Crystal record: NaCaTlGe (F-43m)

NaCaTlGe was built from NaCaTlSn (F-43m) by replacing Sn by Ge.

Our DFT code relaxed the cell in r2SCAN, with our DFT code's soft PAW datasets, plane waves to 500 eV, Gaussian smearing of 0.02 eV. That geometry also served for RPA@r2SCAN (VASP). A copy was also relaxed with PBEsol (our DFT code).

Computing times, on virtual CPUs of a shared AMD EPYC server
Method | k-points | One run
r2SCAN (our DFT code) | 7×7×7 | 20 s on 1 CPU
r2SCAN (VASP) | 7×7×7 | not given
PBEsol (our DFT code) | 7×7×7 | 11 s on 1 CPU
mBJ (VASP) | 7×7×7 | not given
HSE06 (VASP) | 4×4×4 | not given
HISS (our DFT code) | 4×4×4 | 45 s on 1 CPU
RPA@r2SCAN (VASP) | n/a | not given
One run is the wall time to compute the 4-atom cell from scratch, at fixed geometry with those k-points, plus any analysis of its bands, orbitals and charges, which differs between methods. The RPA's time for a cell covers about twenty starts of its program, on the primitive cell and several k-meshes, which count as one run.

A machine-learned potential finds that this structure, once disturbed, distorts and gains at least 9 meV per atom. Spin-orbit coupling is left out of the properties listed below, though the crystal holds Tl. The RPA's numerical error is about 5 meV per atom in a crystal with a clear gap and 15 in one without, or at times three times that, so it doesn't resolve smaller differences.

The crystal is cubic (F-43m). Its primitive cell in extended XYZ format, in Å:
4
Lattice="0 3.6845 3.6845 3.6845 0 3.6845 3.6845 3.6845 0" pbc="T T T"
Na 0 0 0
Ca 3.685 3.685 3.685
Ge 1.842 1.842 1.842
Tl 5.527 5.527 5.527

Property | Method and value
Band gap (eV) | r2SCAN gives 0.12, PBEsol gives 0.00
Formation energy (eV/atom) | r2SCAN gives −0.318, PBEsol gives −0.288, RPA@r2SCAN gives −0.230
Volume per atom (Å³) | r2SCAN gives 25.01, PBEsol gives 24.44
Bulk modulus (GPa) | PBEsol gives 36
Shear modulus (GPa) | PBEsol gives 23
Debye temperature from elasticity (K) | PBEsol gives 227

The r2SCAN gap is so narrow that the bands may be crossed or inverted.

At 0 K, PBEsol finds no imaginary vibration at the zone centre, though the machine-learned potential PET-OMat-S finds it unstable, with imaginary vibration in a supercell of 32 atoms (down to 33i cm⁻¹).